Relaxed structures: RhNiAl2

In RhNiAl2, every Rh atom was replaced by Co or Ag. Each began in the structure of RhNiAl2, and the atoms and the lattice relaxed within its symmetry.

CoNiAl2 (Pmma), relaxed in r2SCAN (VASP):
{"group": "Pmma", "cell": {"a": 4.039, "b": 2.814, "c": 8.086}, "sites": [["Al", "2f", 0.25, 0.5, 0.1263], ["Al", "2f", 0.25, 0.5, 0.6223], ["Co", "2e", 0.25, 0, 0.3751], ["Ni", "2e", 0.25, 0, 0.8719]]}

AgNiAl2 (Pmma), unstable to distortion according to a learned potential, relaxed in PBEsol (VASP):
{"group": "Pmma", "cell": {"a": 4.229, "b": 2.771, "c": 9.597}, "sites": [["Ag", "2e", 0.25, 0, 0.4052], ["Al", "2f", 0.25, 0.5, 0.1141], ["Al", "2f", 0.25, 0.5, 0.6886], ["Ni", "2e", 0.25, 0, 0.9027]]}

CoNiAl2 (Pmma), held on the lattice of RhNiAl2, relaxed in r2SCAN (VASP):
{"group": "Pmma", "cell": {"a": 4.157, "b": 2.902, "c": 8.316}, "sites": [["Al", "2f", 0.25, 0.5, 0.1269], ["Al", "2f", 0.25, 0.5, 0.6218], ["Co", "2e", 0.25, 0, 0.3754], ["Ni", "2e", 0.25, 0, 0.8712]]}

CoNiAl2 (Pmma), held on the lattice of RhNiAl2, relaxed in PBEsol (VASP):
{"group": "Pmma", "cell": {"a": 4.157, "b": 2.896, "c": 8.314}, "sites": [["Al", "2f", 0.25, 0.5, 0.1274], ["Al", "2f", 0.25, 0.5, 0.6217], ["Co", "2e", 0.25, 0, 0.375], ["Ni", "2e", 0.25, 0, 0.8725]]}
